Computed properties of RbLiNb2O6 (R32)

This crystal was built from KLiNb2O6 (R32; itself made from LiNbO3 by substitution) by replacing K by Rb.

We optimised the atoms and lattice with plane-wave PBEsol in VASP, keeping the symmetry. We then ran the hybrid HSE06@PBE (GPAW) on the result. For comparison we relaxed it with the machine-learned potential SevenNet-0.

Computing times, on virtual CPUs of a shared server
Method | k-points | One run
PBEsol (VASP) | 6×6×6 | not given
HSE06@PBE (GPAW) | 3×3×3 | 2.1 min on 2 CPUs
SevenNet-0 | n/a | under 1 s on 1 CPU
One run is the wall time to compute the 10-atom cell from scratch, at fixed geometry with those k-points, plus any analysis of its bands, orbitals and charges, which differs between methods.

A machine-learned potential finds that this structure, once disturbed, distorts and gains at least 87 meV per atom. In PBEsol, the valence edge lies off the points of symmetry and was only roughly located, which at times puts the hole mass 10% or more off.

The crystal is trigonal (R32). Its primitive cell in POSCAR format:
RbLiNb2O6
1.0
2.777 1.6033 4.6066
-2.777 1.6033 4.6066
0 -3.2065 4.6066
Li O Rb Nb
1 6 1 2
Direct
0.5 0.5 0.5
0.9336 0.0664 0.5
0.0664 0.5 0.9336
0.5176 0.4824 0
0 0.5176 0.4824
0.4824 0 0.5176
0.5 0.9336 0.0664
0 0 0
0.2492 0.2492 0.2492
0.7508 0.7508 0.7508

Li has 3 O at 2.41 Å; Nb has 6 O at 1.98 to 2.00 Å.

At 0 K, SevenNet-0 finds it unstable, with imaginary vibration at the zone centre (down to 234i cm⁻¹).

Band gap (eV): PBEsol gives 1.74, HSE06@PBE gives 3.62
Formation energy (eV/atom): PBEsol gives −2.535, SevenNet-0 gives −2.358
Volume per atom (Å³): PBEsol gives 12.31, SevenNet-0 gives 12.95
Harmonic-mean electron mass (m_e): PBEsol gives 0.459
Harmonic-mean hole mass (m_e): PBEsol gives 1.89

In PBEsol the gap is nearly direct; the valence edge is mainly O p; the conduction edge is mainly Nb d.